Cubic Tb2Mn2O7 from first principles

The starting structure is Materials Project mp-754207.

Method
VASP relaxed the atoms and the lattice in PBE+U, with PBE PAW potentials (O, Mn_pv, Tb_3), a 520 eV cutoff, Gaussian smearing of 0.05 eV, U = 3.9 eV on Mn d and 4×4×4 k-points along the computed cell's own vectors. r2SCAN was run once at that geometry, with no U, from the same starting spins. The spins are collinear and spin–orbit coupling is left out, so no moment has an orbital part. An atom's moment is the part within a sphere round it, so the atoms' moments needn't add up to the cell's. In a test, such moments on V to Ni lay typically 0.2 to 0.4 μB from measured ordered moments. In a test, a search of spin orders like the one below ended with antiparallel spins for three in four known antiferromagnets, and with parallel ones for seven in eight ferromagnets.

Computing times, on virtual CPUs of a shared server
Method | k-points | Work | Runs | Total CPU time
PBE+U (VASP) | 4×4×4 | 1 cell of 22 atoms, relaxed | 3 | 52 min
r2SCAN (VASP) | 4×4×4 | 1 cell of 22 atoms, fixed geometry | 1 | 23 min
A total includes any relaxation, mostly from another method's geometry, and further runs for band edges, spin states, other properties or references, whose cells and meshes can differ.

The 4f electrons of Tb are frozen in the core, as in Tb³⁺, so no computed moment includes theirs. By Hund's rules the free ion has 9 μB, from spin and orbit together, and a crystal's field can lower that. The PBE+U formation energy is against the pure elements, each relaxed by the same method but with no U on Mn. It includes the fitted corrections of Wang et al. (2021) that the Materials Project uses: −0.687 eV for each O and −1.668 eV for each Mn. In a test on known compounds, such values lay typically 0.05 eV per atom from measured enthalpies, and over 0.18 in one case of ten. It doesn't show whether the crystal is stable against other compounds.

Results
Property | Method and value
Net spin moment of the 22-atom cell, without the 4f electrons of Tb | PBE+U gives 12.00 μB, r2SCAN gives 12.00 μB
Formation energy | PBE+U gives −2.890 eV/atom
Volume | PBE+U gives 11.56 Å³ per atom

In PBE+U the state given has parallel spins, and a gap at the computed k-points. Its spins started with sizes of 5 μB on Mn. The crystal was first relaxed from a start with parallel spins, and two other patterns of signs were then tried at that geometry. The first state is the one given. The nearest other had antiparallel spins that don't cancel, with a net moment of 6.00 μB for this cell, and lay 17 meV per atom of Mn above it. An order that wasn't tried may lie lower. The relaxation kept the symmetry of the atoms and their starting spins. Any distortions of under 0.02 Å were then averaged out.

Structure
The crystal is cubic (Fd-3m). Its 22-atom cell in JSON:
{"lattice_angstrom": [[0.0, 5.0289, 5.0289], [5.0289, 0.0, 5.0289], [5.0289, 5.0289, 0.0]], "species": ["O", "O", "O", "O", "O", "O", "O", "O", "O", "O", "O", "O", "O", "O", "Mn", "Mn", "Mn", "Mn", "Tb", "Tb", "Tb", "Tb"], "fractional": [[0.2955, 0.7045, 0.7045], [0.5455, 0.9545, 0.9545], [0.7045, 0.7045, 0.2955], [0.2955, 0.2955, 0.7045], [0.0, 0.0, 0.0], [0.2955, 0.7045, 0.2955], [0.7045, 0.2955, 0.7045], [0.9545, 0.5455, 0.9545], [0.5455, 0.5455, 0.9545], [0.9545, 0.9545, 0.5455], [0.25, 0.25, 0.25], [0.5455, 0.9545, 0.5455], [0.7045, 0.2955, 0.2955], [0.9545, 0.5455, 0.5455], [0.625, 0.625, 0.625], [0.125, 0.625, 0.625], [0.625, 0.625, 0.125], [0.625, 0.125, 0.625], [0.125, 0.625, 0.125], [0.125, 0.125, 0.625], [0.625, 0.125, 0.125], [0.125, 0.125, 0.125]]}

Spin moments in μB, without the 4f electrons of Tb, in the same order of atoms:
PBE+U: −0.09 −0.09 −0.09 −0.09 −0.01 −0.09 −0.09 −0.09 −0.09 −0.09 −0.01 −0.09 −0.09 −0.09 3.21 3.21 3.21 3.21 0.03 0.03 0.03 0.03
r2SCAN: −0.02 −0.02 −0.02 −0.02 0.00 −0.02 −0.02 −0.02 −0.02 −0.02 0.00 −0.02 −0.02 −0.02 2.98 2.98 2.98 2.98 0.04 0.04 0.04 0.04

Experiment
The measured lattice constant a is 9.972 Å (quoted by Gardner et al., 2009), while PBE+U gives 10.058 Å.